Computed properties of AgAuIn2Te8 (P-1)

This crystal was built from AuInTe4 (C2/m) by replacing 50% of the Au by Ag in an ordered pattern.

Structure relaxed by r2SCAN in our DFT code. Relaxed separately: the hybrid HSE06 (our DFT code), PBEsol (our DFT code) and the machine-learned potential MACE-MPA-0.

Computing times, on virtual CPUs of a shared AMD EPYC server
Method | k-points | One run
r2SCAN (our DFT code) | 7×7×6 | 2.7 min on 4 CPUs
PBEsol (our DFT code) | 7×7×6 | 2.7 min on 2 CPUs
OFR2 (VASP) | 7×7×6 | not given
r2SCAN+SOC (our DFT code) | 7×7×6 | 2.4 min on 16 CPUs
HSE12s (our DFT code) | 7×7×6 | 2.4 min on 16 CPUs
HSE06 (our DFT code) | 7×7×6 | 2.3 min on 16 CPUs
MACE-MPA-0 | n/a | under 1 s on 1 CPU
One run is the wall time to compute the 12-atom cell from scratch, at fixed geometry with those k-points, plus any analysis of its bands, orbitals and charges, which differs between methods.

HSE06 tends to make a metal's bands too wide and its moments too large, so a GGA is often nearer to measurement. The density of states is a broadened average over interpolated bands, and can be 20% or more from the value at the Fermi level itself. The k-mesh alone changes the proportions of a cell here by 1.0%, so axial ratios and single lattice constants are uncertain by about that much.

Triclinic, P-1 (No. 2), with a = 6.783 Å, b = 7.317 Å, c = 8.659 Å, α = 105.7°, β = 108.9°, γ = 103.8°
In 1e (1/2, 1/2, 0), 1h (1/2, 1/2, 1/2)
Te 2i (0.507, 0.206, 0.186), 2i (0.446, 0.193, 0.657), 2i (0.012, 0.340, 0.878), 2i (0.017, 0.760, 0.685)
Ag 1a (0, 0, 0)
Au 1b (0, 0, 1/2)

At 0 K, MACE-MPA-0 finds a vibration that is very soft or unstable.

Property | r2SCAN | HSE06 | PBEsol | MACE-MPA-0
Formation energy (eV/atom) | −0.141 | −0.125 | −0.104 | −0.135
Volume per atom (Å³) | 30.46 | 30.85 | 27.80 | 30.87
Bulk modulus (GPa) | 30 | n/a | 48 | 28
Density of states within 0.4 eV of E_F (states/eV per atom) | 0.39 | 0.22 | 0.50 | n/a
Shear modulus (GPa) | 14 | n/a | 19 | 11
Debye temperature from elasticity (K) | 150 | n/a | 175 | 134

It has no band gap in r2SCAN, and the states at the Fermi level are mainly Te p. It has none in HSE12s or HSE06 either.